Computed properties of Sr2RuPbO6 (C2/m)

Sr2RuPbO6 was derived from SrRuO3 (Cmcm) by replacing 50% of the Ru by Pb in an ordered pattern.

The geometry is from PBE (Quantum ESPRESSO, 40 Ry cutoff) under symmetry constraints. Single-point runs followed with LDA (VASP). Values from the machine-learned potential MACE-MPA-0 follow a separate relaxation.

Computing times, on virtual CPUs of a shared server
Method | k-points | One run
PBE (Quantum ESPRESSO) | 10×10×4 | 4.3 min on 16 CPUs
LDA (VASP) | 10×10×4 | not given
r2SCAN (VASP) | 10×10×4 | not given
MACE-MPA-0 | n/a | under 1 s on 1 CPU
One run is the wall time to compute the 10-atom cell from scratch, at fixed geometry with those k-points, plus any analysis of its bands, orbitals and charges, which differs between methods.

The density of states is a broadened average over interpolated bands, and can be 20% or more from the value at the Fermi level itself. PBE often misses the gap of magnetic compounds like this one. The spins were started parallel, and another order may lie lower.

The crystal is monoclinic (C2/m). Its primitive cell in extended XYZ format, in Å:
10
Lattice="1.6494 -5.3148 -0.0073 1.6494 5.3148 0.0073 0 0.0106 7.8286" pbc="T T T"
O 1.649 4.561 1.816
O 1.649 -4.55 6.012
O 1.649 1.236 0.399
O 1.649 -1.225 7.43
O 1.649 1.458 3.535
O 1.649 -1.447 4.293
Sr 1.649 -2.624 1.828
Sr 1.649 2.635 6
Pb 0 0.005 3.914
Ru 0 0 0

At 0 K, MACE-MPA-0 finds no imaginary vibration in a supercell of 80 atoms. Its PBE energy of mixing from SrRuO3 and SrPbO3 in the Cmcm structure is +21 meV/atom.

Property | PBE | MACE-MPA-0 | LDA
Formation energy (eV/atom) | −1.707 | −1.862 | n/a
Spin moment per atom (μB) | 0.20 | n/a | 0.14
Volume per atom (Å³) | 13.73 | 13.80 | n/a
Bulk modulus (GPa) | n/a | 109 | n/a
Density of states within 0.4 eV of E_F (states/eV per atom) | 0.26 | n/a | 0.41

It has no band gap in PBE, and the states at the Fermi level are mainly Ru d and O p.